Orthorhombic CoAl3 from first principles

This crystal was modelled from AgAl3 (Cmcm) by replacing Ag by Co.

Structure relaxed by r2SCAN in the program VASP. Relaxed separately: PBEsol (VASP).

Computing times, on virtual CPUs of a shared Intel Xeon server
Method | k-points | One run
r2SCAN (VASP) | 7×7×9 | not given
PBEsol (VASP) | 7×7×9 | not given
TPSS (VASP) | 7×7×9 | not given
HSE06 (VASP) | 6×6×8 | not given
PBEsol+DMFT (w2dynamics) | 10×6×6 | 5.9 min on 8 CPUs
One run is the wall time to compute the 8-atom cell from scratch, at fixed geometry with those k-points, plus any analysis of its bands, orbitals and charges, which differs between methods. HSE06 (VASP) takes its exact exchange from every second k-point along each axis. DMFT's k-points and times are for primitive cells, which can have fewer atoms, and one run covers its bands and all the iterations of its loop.

The properties listed below are for a state with no moment on Co. The thermal expansion is from quasi-harmonic theory to first order, for the perfect crystal. Against 74 measured crystals, r2SCAN's mean coefficient was typically 10% off, and one time in ten 30% or more. PBEsol's was no worse, at 9% and 21%. The phonons were computed in supercells, with k-meshes of their own and a smearing of 0.3 eV. The learned potential's expansion is only a rough guide: typically 10% off PBEsol's, and at times a third or more. A metal's electrons add a small part, which the learned potential leaves out. The heat capacity is that of harmonic phonons and any free electrons at the static lattice, with the work of expansion. Against 65 measured crystals, the heat capacity in r2SCAN or PBEsol was typically 1.5% off, and one time in ten 5% or more.

Property | Method and value
Formation energy (eV/atom) | r2SCAN gives −0.202, PBEsol gives −0.241
Volume per atom (Å³) | r2SCAN gives 13.39, PBEsol gives 13.48
Mean linear thermal expansion coefficient at 300 K (10⁻⁶/K) | r2SCAN gives 12.3, PBEsol gives 13.9
Heat capacity at constant pressure at 300 K (J/(K·mol of atoms)) | r2SCAN gives 22.6, PBEsol gives 22.9

It has no band gap in r2SCAN, and the states at the Fermi level are mainly Co d. It has none in HSE06 either. The force field EAM disagrees on the volume per atom, giving 15.18 Å³. Dynamical mean-field theory (PBEsol+DMFT in w2dynamics; U = 7.3 eV and J = 0.88 eV on Co d) describes the paramagnet at 600 K. Such results depend on U and J. The paramagnet is a Fermi liquid. It has a mass enhancement of 1.2 and no large unscreened d moment.

At 0 K, r2SCAN finds no imaginary vibration at the zone centre.

Orthorhombic, Cmcm (No. 63), with a = 7.356 Å, b = 7.857 Å, c = 3.706 Å
Al 4c (0, 0.627, 1/4), 8g (0.275, 0.380, 1/4)
Co 4c (0, 0.144, 1/4)